Computed properties of Mg4SnSeTe4 (R3m)

This crystal was built from Pb4SnSeTe4 (R3m; itself made from SnGe4SeTe4 by substitution) by replacing Pb by Mg.

How was it computed?
Structure relaxed by PBEsol in the program VASP. Also run on that structure: r2SCAN (VASP). Relaxed separately: the machine-learned potential PET-OMAD-S.

Computing times, on virtual CPUs of a shared server
Method | k-points | One run
PBEsol (VASP) | 10×10×10 | 3.4 min on 4 CPUs
r2SCAN (VASP) | 10×10×10 | 8.3 min on 4 CPUs
PET-OMAD-S | n/a | under 1 s on 1 CPU
One run is the wall time to compute the 10-atom cell from scratch, at fixed geometry with those k-points, plus any analysis of its bands, orbitals and charges, which differs between methods.

Spin-orbit coupling is left out of the properties listed below, though the crystal holds Te.

What does the calculation predict?
Property | Method and value
Band gap (eV) | PBEsol gives 0.17, r2SCAN gives 0.51
Formation energy (eV/atom) | PBEsol gives −0.763, PET-OMAD-S gives −0.765
Volume per atom (Å³) | PBEsol gives 25.87, PET-OMAD-S gives 25.77
Bulk modulus (GPa) | PET-OMAD-S gives 50
Harmonic-mean electron mass (m_e) | r2SCAN gives 0.237
Harmonic-mean hole mass (m_e) | r2SCAN gives 0.58

What is known of its stability?
At 0 K, PET-OMAD-S finds no imaginary vibration in a supercell of 40 atoms.

Where are the atoms?
The crystal is trigonal (R3m). Its primitive cell in fractional coordinates:
a, b, c = 4.182, 4.182, 17.25 Å; α, β, γ = 90°, 96.96°, 120°
Se 0.2105 0.1052 0.3157
Sn 0.8076 0.4038 0.2114
Te 0.9997 0.4998 0.4995
Te 0.7993 0.8997 0.699
Te 0.5991 0.2996 0.8987
Te 0.3975 0.6987 0.0962
Mg 0.5988 0.7994 0.3982
Mg 0.3986 0.1993 0.5979
Mg 0.1981 0.5991 0.7972
Mg 0.9978 0.9989 0.9968

Sn has 3 Se at 3.00 and 3 Te at 3.11 Å.